Relaxed structures: NbAl3

The amount of Na in NbAl3 was varied, by putting it in place of one Al atom (site 2 of 2) in cells of 64, 36 and 20 atoms. In each cell the atoms and the lattice relaxed.

Na substituting for Al (site 2 of 2) in NbAl3 (I4/mmm), 2.08% Na, relaxed in r2SCAN (our DFT code):
{"group": "I-42m", "cell": {"a": 10.853, "c": 17.27}, "sites": [["Al", "2a", 0, 0, 0], ["Al", "4c", 0, 0.5, 0], ["Al", "4d", 0, 0.5, 0.25], ["Al", "4e", 0, 0, 0.2497], ["Al", "8f", 0, 0.25, 0], ["Al", "8g", 0, 0.2525, 0.5], ["Al", "8i", 0.1236, 0.1236, 0.3743], ["Al", "8i", 0.1252, 0.1252, 0.8755], ["Al", "8i", 0.248, 0.248, 0.5001], ["Al", "8i", 0.2497, 0.2497, 0.25], ["Al", "16j", 0.0007, 0.2498, 0.7502], ["Al", "16j", 0.1237, 0.3747, 0.1255], ["Na", "2b", 0, 0, 0.5], ["Nb", "8i", 0.1247, 0.1247, 0.1244], ["Nb", "8i", 0.1286, 0.1286, 0.6286], ["Nb", "16j", 0.1249, 0.3749, 0.3748]]}

Na substituting for Al (site 2 of 2) in NbAl3 (I4/mmm), 2.08% Na, relaxed in PBEsol (our DFT code):
{"group": "I-42m", "cell": {"a": 10.823, "c": 17.242}, "sites": [["Al", "2a", 0, 0, 0], ["Al", "4c", 0, 0.5, 0], ["Al", "4d", 0, 0.5, 0.25], ["Al", "4e", 0, 0, 0.2497], ["Al", "8f", 0, 0.25, 0], ["Al", "8g", 0, 0.2522, 0.5], ["Al", "8i", 0.1234, 0.1234, 0.3746], ["Al", "8i", 0.1252, 0.1252, 0.8755], ["Al", "8i", 0.2481, 0.2481, 0.5001], ["Al", "8i", 0.2496, 0.2496, 0.2501], ["Al", "16j", 0.0007, 0.2498, 0.7502], ["Al", "16j", 0.1236, 0.3746, 0.1255], ["Na", "2b", 0, 0, 0.5], ["Nb", "8i", 0.1247, 0.1247, 0.1244], ["Nb", "8i", 0.1287, 0.1287, 0.6287], ["Nb", "16j", 0.1248, 0.3748, 0.3748]]}

Na substituting for Al (site 2 of 2) in NbAl3 (I4/mmm), 2.08% Na, relaxed in r2SCAN+SOC (our DFT code):
{"group": "I-42m", "cell": {"a": 10.853, "c": 17.271}, "sites": [["Al", "2a", 0, 0, 0], ["Al", "4c", 0, 0.5, 0], ["Al", "4d", 0, 0.5, 0.25], ["Al", "4e", 0, 0, 0.2497], ["Al", "8f", 0, 0.2499, 0], ["Al", "8g", 0, 0.2525, 0.5], ["Al", "8i", 0.1236, 0.1236, 0.3743], ["Al", "8i", 0.1252, 0.1252, 0.8755], ["Al", "8i", 0.248, 0.248, 0.5001], ["Al", "8i", 0.2497, 0.2497, 0.25], ["Al", "16j", 0.0007, 0.2498, 0.7502], ["Al", "16j", 0.1237, 0.3747, 0.1255], ["Na", "2b", 0, 0, 0.5], ["Nb", "8i", 0.1247, 0.1247, 0.1244], ["Nb", "8i", 0.1286, 0.1286, 0.6286], ["Nb", "16j", 0.1249, 0.3749, 0.3748]]}

Na substituting for Al (site 2 of 2) in NbAl3 (I4/mmm), 2.08% Na, relaxed in HSE06 (our DFT code):
{"group": "I-42m", "cell": {"a": 10.832, "c": 17.295}, "sites": [["Al", "2a", 0, 0, 0], ["Al", "4c", 0, 0.5, 0], ["Al", "4d", 0, 0.5, 0.25], ["Al", "4e", 0, 0, 0.2498], ["Al", "8f", 0, 0.2499, 0], ["Al", "8g", 0, 0.2522, 0.5], ["Al", "8i", 0.1233, 0.1233, 0.3747], ["Al", "8i", 0.1252, 0.1252, 0.8755], ["Al", "8i", 0.2479, 0.2479, 0.5001], ["Al", "8i", 0.2497, 0.2497, 0.25], ["Al", "16j", 0.0007, 0.2497, 0.7501], ["Al", "16j", 0.1236, 0.3746, 0.1255], ["Na", "2b", 0, 0, 0.5], ["Nb", "8i", 0.1247, 0.1247, 0.1243], ["Nb", "8i", 0.1288, 0.1288, 0.6289], ["Nb", "16j", 0.1248, 0.3748, 0.3749]]}

Na substituting for Al (site 2 of 2) in NbAl3 (I4/mmm), 3.7% Na, relaxed in r2SCAN (our DFT code):
{"group": "I-4m2", "cell": {"a": 11.516, "c": 8.682}, "sites": [["Al", "2a", 0, 0, 0], ["Al", "2d", 0, 0.5, 0.75], ["Al", "8g", 0.1665, 0.1665, 0], ["Al", "8g", 0.1684, 0.1684, 0.5], ["Al", "8h", 0.1665, 0.3335, 0.25], ["Al", "8i", 0, 0.1649, 0.7511], ["Al", "8i", 0, 0.3306, 0.5003], ["Al", "8i", 0, 0.3341, 0.9998], ["Na", "2b", 0, 0, 0.5], ["Nb", "2c", 0, 0.5, 0.25], ["Nb", "8h", 0.1663, 0.3337, 0.75], ["Nb", "8i", 0, 0.1711, 0.2437]]}

Na substituting for Al (site 2 of 2) in NbAl3 (I4/mmm), 3.7% Na, relaxed in PBEsol (our DFT code):
{"group": "I-4m2", "cell": {"a": 11.483, "c": 8.67}, "sites": [["Al", "2b", 0, 0, 0.5], ["Al", "2d", 0, 0.5, 0.75], ["Al", "8g", 0.1666, 0.1666, 0], ["Al", "8h", 0.1665, 0.3335, 0.75], ["Al", "8h", 0.1682, 0.3318, 0.25], ["Al", "8i", 0, 0.166, 0.7497], ["Al", "8i", 0, 0.1692, 0.2503], ["Al", "8i", 0, 0.3353, 0.5003], ["Na", "2c", 0, 0.5, 0.25], ["Nb", "2a", 0, 0, 0], ["Nb", "8g", 0.1663, 0.1663, 0.5], ["Nb", "8i", 0, 0.3288, 0.9934]]}

Na substituting for Al (site 2 of 2) in NbAl3 (I4/mmm), 3.7% Na, relaxed in r2SCAN+SOC (our DFT code):
{"group": "I-4m2", "cell": {"a": 11.517, "c": 8.682}, "sites": [["Al", "2a", 0, 0, 0], ["Al", "2d", 0, 0.5, 0.75], ["Al", "8g", 0.1665, 0.1665, 0], ["Al", "8g", 0.1684, 0.1684, 0.5], ["Al", "8h", 0.1665, 0.3335, 0.25], ["Al", "8i", 0, 0.1649, 0.7511], ["Al", "8i", 0, 0.3306, 0.5003], ["Al", "8i", 0, 0.3341, 0.9998], ["Na", "2b", 0, 0, 0.5], ["Nb", "2c", 0, 0.5, 0.25], ["Nb", "8h", 0.1663, 0.3337, 0.75], ["Nb", "8i", 0, 0.1711, 0.2437]]}

Na substituting for Al (site 2 of 2) in NbAl3 (I4/mmm), 3.7% Na, relaxed in HSE06 (our DFT code):
{"group": "I-4m2", "cell": {"a": 11.493, "c": 8.697}, "sites": [["Al", "2a", 0, 0, 0], ["Al", "2d", 0, 0.5, 0.75], ["Al", "8g", 0.1665, 0.1665, 0], ["Al", "8g", 0.1681, 0.1681, 0.5], ["Al", "8h", 0.1665, 0.3335, 0.25], ["Al", "8i", 0, 0.1645, 0.7502], ["Al", "8i", 0, 0.3307, 0.5003], ["Al", "8i", 0, 0.3339, 0.9997], ["Na", "2b", 0, 0, 0.5], ["Nb", "2c", 0, 0.5, 0.25], ["Nb", "8h", 0.1663, 0.3337, 0.75], ["Nb", "8i", 0, 0.1713, 0.2432]]}

Na substituting for Al (site 2 of 2) in NbAl3 (I4/mmm), 6.67% Na, relaxed in r2SCAN (our DFT code):
{"group": "I-4", "cell": {"a": 8.59, "c": 8.776}, "sites": [["Al", "2b", 0, 0, 0.5], ["Al", "2d", 0, 0.5, 0.75], ["Al", "8g", 0.0971, 0.3027, 0.9992], ["Al", "8g", 0.1017, 0.805, 0.2497], ["Al", "8g", 0.1042, 0.8013, 0.7498], ["Na", "2c", 0, 0.5, 0.25], ["Nb", "2a", 0, 0, 0], ["Nb", "8g", 0.1027, 0.2948, 0.5064]]}

Na substituting for Al (site 2 of 2) in NbAl3 (I4/mmm), 6.67% Na, relaxed in PBEsol (our DFT code):
{"group": "I-4", "cell": {"a": 8.564, "c": 8.76}, "sites": [["Al", "2b", 0, 0, 0.5], ["Al", "2d", 0, 0.5, 0.75], ["Al", "8g", 0.0969, 0.3029, 0.0001], ["Al", "8g", 0.1015, 0.8044, 0.2494], ["Al", "8g", 0.1038, 0.8012, 0.7497], ["Na", "2c", 0, 0.5, 0.25], ["Nb", "2a", 0, 0, 0], ["Nb", "8g", 0.1029, 0.2945, 0.5066]]}

Na substituting for Al (site 2 of 2) in NbAl3 (I4/mmm), 6.67% Na, relaxed in LDA (Quantum ESPRESSO):
{"group": "I-4", "cell": {"a": 8.491, "c": 8.694}, "sites": [["Al", "2b", 0, 0, 0.5], ["Al", "2d", 0, 0.5, 0.75], ["Al", "8g", 0.097, 0.3029, 0.0004], ["Al", "8g", 0.1015, 0.8045, 0.2494], ["Al", "8g", 0.1038, 0.8012, 0.7497], ["Na", "2c", 0, 0.5, 0.25], ["Nb", "2a", 0, 0, 0], ["Nb", "8g", 0.1028, 0.2946, 0.5066]]}

Na substituting for Al (site 2 of 2) in NbAl3 (I4/mmm), 6.67% Na, relaxed in r2SCAN+SOC (our DFT code):
{"group": "I-4", "cell": {"a": 8.59, "c": 8.775}, "sites": [["Al", "2b", 0, 0, 0.5], ["Al", "2d", 0, 0.5, 0.75], ["Al", "8g", 0.0971, 0.3027, 0.9992], ["Al", "8g", 0.1017, 0.805, 0.2497], ["Al", "8g", 0.1042, 0.8013, 0.7498], ["Na", "2c", 0, 0.5, 0.25], ["Nb", "2a", 0, 0, 0], ["Nb", "8g", 0.1027, 0.2948, 0.5064]]}

Na substituting for Al (site 2 of 2) in NbAl3 (I4/mmm), 6.67% Na, relaxed in HSE06 (our DFT code):
{"group": "I-4", "cell": {"a": 8.569, "c": 8.797}, "sites": [["Al", "2b", 0, 0, 0.5], ["Al", "2d", 0, 0.5, 0.75], ["Al", "8g", 0.0967, 0.3032, 0.0005], ["Al", "8g", 0.1017, 0.8045, 0.2496], ["Al", "8g", 0.1039, 0.8013, 0.7497], ["Na", "2c", 0, 0.5, 0.25], ["Nb", "2a", 0, 0, 0], ["Nb", "8g", 0.1031, 0.2944, 0.507]]}
